Crystal record: Mg3Sn (Cmmm)

This crystal was modelled from In3Sn (Cmmm; itself made from In by substitution) by replacing In by Mg.

Structure relaxed by PBE in a DFT program. Relaxed separately: the machine-learned potential PET-OMat-S.

Computing times, on virtual CPUs of a shared Intel Xeon (Granite Rapids) server
Method | k-points | One run
PBE | 7×7×11 | 28 s on 1 CPU
PET-OMat-S | n/a | under 1 s on 1 CPU
One run is the wall time to compute the 4-atom cell from scratch, at fixed geometry with those k-points, plus any analysis of its bands, orbitals and charges, which differs between methods.

The density of states is a broadened average over interpolated bands, and can be 20% or more from the value at the Fermi level itself.

The crystal is orthorhombic (Cmmm). Its primitive cell in JSON:
{"lattice_angstrom": [[0.0, -3.1704, 4.431], [0.0, -3.1704, -4.431], [3.3149, 0.0, 0.0]], "species": ["Mg", "Mg", "Mg", "Sn"], "fractional": [[0.0, 0.0, 0.0], [0.0, 0.5, 0.5], [0.5, 0.0, 0.5], [0.5, 0.5, 0.0]]}

Formation energy (eV/atom): PBE gives −0.087, PET-OMat-S gives −0.076
Volume per atom (Å³): PBE gives 23.28, PET-OMat-S gives 23.12
Bulk modulus (GPa): PBE gives 42, PET-OMat-S gives 45
Density of states within 0.4 eV of E_F (states/eV per atom): PBE gives 0.41
Shear modulus (GPa): PBE gives 20, PET-OMat-S gives 24

It has no band gap in PBE, and the states at the Fermi level are mainly Mg s and Sn p.

A sample of this composition has been made, with a cell that fits Pm-3m (Liu et al., 2018).

At 0 K, PBE finds no imaginary vibration at the zone centre.